YCuSi3 (P2/m)

The starting structure is a calculated one from the Alexandria database (agm002186765).

How was it computed?
Structure relaxed by r2SCAN in the program VASP. Relaxed separately: PBEsol (GPAW) and the machine-learned potential PET-MAD-S 1.6.

Computing times, on virtual CPUs of a shared Intel Xeon server
Method | k-points | One run
r2SCAN (VASP) | 8×8×3 | not given
r2SCAN (GPAW) | 8×8×3 | 4 min on 8 CPUs
PBEsol (GPAW) | 8×8×3 | 1.8 min on 4 CPUs
OFR2 (VASP) | 8×8×3 | not given
HSE06 (VASP) | 8×8×4 | not given
HSEsol (VASP) | 8×8×4 | not given
PET-MAD-S 1.6 | n/a | under 1 s on 1 CPU
One run is the wall time to compute the 10-atom cell from scratch, at fixed geometry with those k-points, plus any analysis of its bands, orbitals and charges, which differs between methods. HSE06 (VASP) takes its exact exchange from every second k-point along each axis. HSEsol (VASP) takes its exact exchange from every second k-point along each axis.

The density of states is a broadened average over interpolated bands, and can be 20% or more from the value at the Fermi level itself.

Where are the atoms?
data_YCuSi3
_symmetry_space_group_name_H-M 'P2/m'
_symmetry_Int_Tables_number 10
_cell_length_a 4.078
_cell_length_b 3.978
_cell_length_c 10.636
_cell_angle_alpha 90
_cell_angle_beta 100.67
_cell_angle_gamma 90
loop_
_atom_site_label
_atom_site_fract_x
_atom_site_fract_y
_atom_site_fract_z
Si1 0.4788 0 0.1079
Si2 0.0896 0.5 0.1109
Si3 0.2805 0.5 0.558
Cu1 0.6547 0.5 0.2224
Y1 0.1652 0 0.3383

What is known of its stability?
At 0 K, PET-MAD-S 1.6 finds no imaginary vibration in a supercell of 40 atoms.

What does the calculation predict?
Property | Method and value
Formation energy (eV/atom) | r2SCAN gives −0.453, PBEsol gives −0.510, PET-MAD-S 1.6 gives −0.451
Volume per atom (Å³) | r2SCAN gives 16.95, PBEsol gives 16.64, PET-MAD-S 1.6 gives 17.00
Bulk modulus (GPa) | PET-MAD-S 1.6 gives 100
Density of states at E_F (states/eV per atom) | r2SCAN gives 0.18, PBEsol gives 0.21

It has no band gap in r2SCAN. It has none in HSE06 or HSEsol either.